Relaxed structures: Sr4PBiO

In Sr4PBiO, every O atom was replaced by S or Se. Each began in the structure of Sr4PBiO, and the atoms and the lattice relaxed within its symmetry.

Sr4PBiO (I4mm), relaxed in PBEsol (VASP):
{"group": "I4mm", "cell": {"a": 4.845, "c": 17.096}, "sites": [["Bi", "2a", 0, 0, 0.1955], ["O", "2a", 0, 0, 0.8589], ["P", "2a", 0, 0, 0.4657], ["Sr", "2a", 0, 0, 0.0001], ["Sr", "2a", 0, 0, 0.6434], ["Sr", "4b", 0, 0.5, 0.3421]]}

Sr4PBiO (I4mm), relaxed in LDA (GPAW):
{"group": "I4mm", "cell": {"a": 4.789, "c": 16.9}, "sites": [["Bi", "2a", 0, 0, 0.1955], ["O", "2a", 0, 0, 0.8584], ["P", "2a", 0, 0, 0.466], ["Sr", "2a", 0, 0, 0.0001], ["Sr", "2a", 0, 0, 0.6442], ["Sr", "4b", 0, 0.5, 0.3419]]}

Sr4PBiO (I4mm), relaxed in revTPSS (VASP):
{"group": "I4mm", "cell": {"a": 4.896, "c": 17.262}, "sites": [["Bi", "2a", 0, 0, 0.1956], ["O", "2a", 0, 0, 0.8583], ["P", "2a", 0, 0, 0.4657], ["Sr", "2a", 0, 0, 0.0001], ["Sr", "2a", 0, 0, 0.6439], ["Sr", "4b", 0, 0.5, 0.3421]]}

Sr4PBiO (I4mm), relaxed in SCAN+rVV10 (VASP):
{"group": "I4mm", "cell": {"a": 4.87, "c": 17.157}, "sites": [["Bi", "2a", 0, 0, 0.1954], ["O", "2a", 0, 0, 0.8578], ["P", "2a", 0, 0, 0.4664], ["Sr", "2a", 0, 0, 0.6444], ["Sr", "2a", 0, 0, 0], ["Sr", "4b", 0, 0.5, 0.3419]]}

Sr4PBiO (I4mm), relaxed in PBE0 (VASP):
{"group": "I4mm", "cell": {"a": 4.88, "c": 17.261}, "sites": [["Bi", "2a", 0, 0, 0.1954], ["O", "2a", 0, 0, 0.8588], ["P", "2a", 0, 0, 0.466], ["Sr", "2a", 0, 0, 0.6431], ["Sr", "2a", 0, 0, 0.9998], ["Sr", "4b", 0, 0.5, 0.3424]]}

Sr4PBiO (I4mm), relaxed in vdW-DF-cx (SIESTA):
{"group": "I4mm", "cell": {"a": 4.859, "c": 17.087}, "sites": [["Bi", "2a", 0, 0, 0.1956], ["O", "2a", 0, 0, 0.8566], ["P", "2a", 0, 0, 0.4664], ["Sr", "2a", 0, 0, 0], ["Sr", "2a", 0, 0, 0.6458], ["Sr", "4b", 0, 0.5, 0.3417]]}

Sr4PBiS (I4mm), unstable to distortion according to a learned potential, relaxed in HSE06 (VASP):
{"group": "I4mm", "cell": {"a": 5.427, "c": 16.785}, "sites": [["Bi", "2a", 0, 0, 0.2026], ["P", "2a", 0, 0, 0.4646], ["S", "2a", 0, 0, 0.8329], ["Sr", "2a", 0, 0, 0.0122], ["Sr", "2a", 0, 0, 0.6476], ["Sr", "4b", 0, 0.5, 0.3441]]}

Sr4PBiS (I4mm), unstable to distortion according to a learned potential, relaxed in PBEsol (VASP):
{"group": "I4mm", "cell": {"a": 5.376, "c": 16.6}, "sites": [["Bi", "2a", 0, 0, 0.2034], ["P", "2a", 0, 0, 0.4637], ["S", "2a", 0, 0, 0.831], ["Sr", "2a", 0, 0, 0.012], ["Sr", "2a", 0, 0, 0.6479], ["Sr", "4b", 0, 0.5, 0.3449]]}

Sr4PBiS (I4mm), unstable to distortion according to a learned potential, relaxed in r2SCAN (VASP):
{"group": "I4mm", "cell": {"a": 5.433, "c": 16.814}, "sites": [["Bi", "2a", 0, 0, 0.2024], ["P", "2a", 0, 0, 0.4647], ["S", "2a", 0, 0, 0.8326], ["Sr", "2a", 0, 0, 0.0121], ["Sr", "2a", 0, 0, 0.6479], ["Sr", "4b", 0, 0.5, 0.3441]]}

Sr4PBiS (I4mm), unstable to distortion according to a learned potential, relaxed in revTPSS (VASP):
{"group": "I4mm", "cell": {"a": 5.436, "c": 16.806}, "sites": [["Bi", "2a", 0, 0, 0.2032], ["P", "2a", 0, 0, 0.4637], ["S", "2a", 0, 0, 0.8316], ["Sr", "2a", 0, 0, 0.0123], ["Sr", "2a", 0, 0, 0.6478], ["Sr", "4b", 0, 0.5, 0.3446]]}

Sr4PBiS (I4mm), unstable to distortion according to a learned potential, relaxed in SCAN+rVV10 (VASP):
{"group": "I4mm", "cell": {"a": 5.408, "c": 16.726}, "sites": [["Bi", "2a", 0, 0, 0.2027], ["P", "2a", 0, 0, 0.464], ["S", "2a", 0, 0, 0.8319], ["Sr", "2a", 0, 0, 0.0123], ["Sr", "2a", 0, 0, 0.6479], ["Sr", "4b", 0, 0.5, 0.3446]]}

Sr4PBiS (I4mm), unstable to distortion according to a learned potential, relaxed in vdW-DF-cx (SIESTA):
{"group": "I4mm", "cell": {"a": 5.377, "c": 16.702}, "sites": [["Bi", "2a", 0, 0, 0.2033], ["P", "2a", 0, 0, 0.4641], ["S", "2a", 0, 0, 0.8309], ["Sr", "2a", 0, 0, 0.0119], ["Sr", "2a", 0, 0, 0.6484], ["Sr", "4b", 0, 0.5, 0.3447]]}

Sr4PBiSe (I4mm), unstable to distortion according to a learned potential, relaxed in PBEsol (VASP):
{"group": "I4mm", "cell": {"a": 5.52, "c": 16.652}, "sites": [["Bi", "2a", 0, 0, 0.2056], ["P", "2a", 0, 0, 0.4615], ["Se", "2a", 0, 0, 0.8276], ["Sr", "2a", 0, 0, 0.0155], ["Sr", "2a", 0, 0, 0.643], ["Sr", "4b", 0, 0.5, 0.3474]]}

Sr4PBiSe (I4mm), unstable to distortion according to a learned potential, relaxed in r2SCAN (VASP):
{"group": "I4mm", "cell": {"a": 5.58, "c": 16.869}, "sites": [["Bi", "2a", 0, 0, 0.2044], ["P", "2a", 0, 0, 0.463], ["Se", "2a", 0, 0, 0.8297], ["Sr", "2a", 0, 0, 0.0155], ["Sr", "2a", 0, 0, 0.6436], ["Sr", "4b", 0, 0.5, 0.3459]]}

Sr4PBiSe (I4mm), unstable to distortion according to a learned potential, relaxed in LDA (GPAW):
{"group": "I4mm", "cell": {"a": 5.455, "c": 16.469}, "sites": [["Bi", "2a", 0, 0, 0.2056], ["P", "2a", 0, 0, 0.4614], ["Se", "2a", 0, 0, 0.8267], ["Sr", "2a", 0, 0, 0.0152], ["Sr", "2a", 0, 0, 0.6434], ["Sr", "4b", 0, 0.5, 0.3477]]}

Sr4PBiSe (I4mm), unstable to distortion according to a learned potential, relaxed in revTPSS (VASP):
{"group": "I4mm", "cell": {"a": 5.58, "c": 16.859}, "sites": [["Bi", "2a", 0, 0, 0.2054], ["P", "2a", 0, 0, 0.4617], ["Se", "2a", 0, 0, 0.8285], ["Sr", "2a", 0, 0, 0.0158], ["Sr", "2a", 0, 0, 0.6431], ["Sr", "4b", 0, 0.5, 0.3467]]}

Sr4PBiSe (I4mm), unstable to distortion according to a learned potential, relaxed in SCAN+rVV10 (VASP):
{"group": "I4mm", "cell": {"a": 5.551, "c": 16.785}, "sites": [["Bi", "2a", 0, 0, 0.2046], ["P", "2a", 0, 0, 0.4626], ["Se", "2a", 0, 0, 0.8287], ["Sr", "2a", 0, 0, 0.0156], ["Sr", "2a", 0, 0, 0.6434], ["Sr", "4b", 0, 0.5, 0.3465]]}

Sr4PBiSe (I4mm), unstable to distortion according to a learned potential, relaxed in PBE0 (VASP):
{"group": "I4mm", "cell": {"a": 5.569, "c": 16.838}, "sites": [["Bi", "2a", 0, 0, 0.2046], ["P", "2a", 0, 0, 0.4629], ["Se", "2a", 0, 0, 0.8298], ["Sr", "2a", 0, 0, 0.0156], ["Sr", "2a", 0, 0, 0.6432], ["Sr", "4b", 0, 0.5, 0.3459]]}

Sr4PBiSe (I4mm), unstable to distortion according to a learned potential, relaxed in vdW-DF-cx (SIESTA):
{"group": "I4mm", "cell": {"a": 5.524, "c": 16.764}, "sites": [["Bi", "2a", 0, 0, 0.2053], ["P", "2a", 0, 0, 0.4619], ["Se", "2a", 0, 0, 0.8276], ["Sr", "2a", 0, 0, 0.0155], ["Sr", "2a", 0, 0, 0.6434], ["Sr", "4b", 0, 0.5, 0.3471]]}
